Monoclinic Sn2GeSiO8 from first principles

The starting structure is that of SnO2 (P4_2/mnm), with 1/4 of the Sn replaced by Si and 1/4 of the Sn replaced by Ge in one ordered arrangement.

We optimised the atoms and lattice with plane-wave PBE in VASP, keeping the symmetry. We then ran the hybrid HSE06@PBE (GPAW) and mBJ (VASP) on the result. For comparison we relaxed it with the machine-learned potential PET-MAD-S 1.6.

Computing times, on virtual CPUs of a shared server
Method | k-points | One run
PBE (VASP) | 6×6×6 | not given
mBJ (VASP) | 6×6×6 | not given
HSE06@PBE (GPAW) | 3×3×4 | 4.3 min on 4 CPUs
PET-MAD-S 1.6 | n/a | under 1 s on 1 CPU
One run is the wall time to compute the 12-atom cell from scratch, at fixed geometry with those k-points, plus any analysis of its bands, orbitals and charges, which differs between methods.

The crystal is monoclinic (C2/m). Its primitive cell in extended XYZ format, in Å:
12
Lattice="4.5844 -3.0339 -0.0478 4.5844 3.0339 -0.0478 -0.0478 0 4.6049" pbc="T T T"
O 5.372 1.434 3.727
O 3.749 -1.434 0.782
O 7.849 0 3.141
O 5.896 0 1.218
O 5.372 -1.434 3.727
O 3.749 1.434 0.782
O 3.225 0 3.291
O 1.272 0 1.368
Si 4.584 0 -0.048
Ge 0 0 0
Sn 2.268 -1.517 2.279
Sn 2.268 1.517 2.279

Si has 6 O at 1.82 to 1.86 Å; Sn has 6 O at 2.03 to 2.11 Å; Ge has 6 O at 1.87 to 1.99 Å.

At 0 K, PET-MAD-S 1.6 finds no imaginary vibration at the zone centre.

Property | Method and value
Band gap (eV) | PBE gives 1.11, HSE06@PBE gives 2.89, mBJ gives 2.69
Formation energy (eV/atom) | PBE gives −1.787
Volume per atom (Å³) | PBE gives 10.67, PET-MAD-S 1.6 gives 10.27
Bulk modulus (GPa) | PET-MAD-S 1.6 gives 236
Harmonic-mean electron mass (m_e) | PBE gives 0.211, mBJ gives 0.284
Harmonic-mean hole mass (m_e) | PBE gives 1.44, mBJ gives 1.82

In PBE the gap is direct; the valence edge is mainly O p; the conduction edge is mainly O s, Sn s and Ge s.